Relaxed structures: Pt7Ag

In Pt7Ag, every Ag atom was replaced by Pd or Au. Each began in the structure of Pt7Ag, and the atoms and the lattice relaxed within its symmetry.

Pt7Ag (Fm-3m), relaxed in WC (Quantum ESPRESSO):
{"group": "Fm-3m", "cell": {"a": 7.873}, "sites": [["Ag", "4b", 0, 0, 0.5], ["Pt", "4a", 0, 0, 0], ["Pt", "24d", 0, 0.25, 0.25]]}

Pt7Ag (Fm-3m), relaxed in TM (VASP):
{"group": "Fm-3m", "cell": {"a": 7.86}, "sites": [["Ag", "4b", 0, 0, 0.5], ["Pt", "4a", 0, 0, 0], ["Pt", "24d", 0, 0.25, 0.25]]}

Pt7Pd (Fm-3m), relaxed in WC (Quantum ESPRESSO):
{"group": "Fm-3m", "cell": {"a": 7.841}, "sites": [["Pd", "4b", 0, 0, 0.5], ["Pt", "4a", 0, 0, 0], ["Pt", "24d", 0, 0.25, 0.25]]}

Pt7Au (Fm-3m), relaxed in WC (Quantum ESPRESSO):
{"group": "Fm-3m", "cell": {"a": 7.892}, "sites": [["Au", "4b", 0, 0, 0.5], ["Pt", "4a", 0, 0, 0], ["Pt", "24d", 0, 0.25, 0.25]]}

Pt7Au (Fm-3m), relaxed in TM (VASP):
{"group": "Fm-3m", "cell": {"a": 7.878}, "sites": [["Au", "4b", 0, 0, 0.5], ["Pt", "4a", 0, 0, 0], ["Pt", "24d", 0, 0.25, 0.25]]}
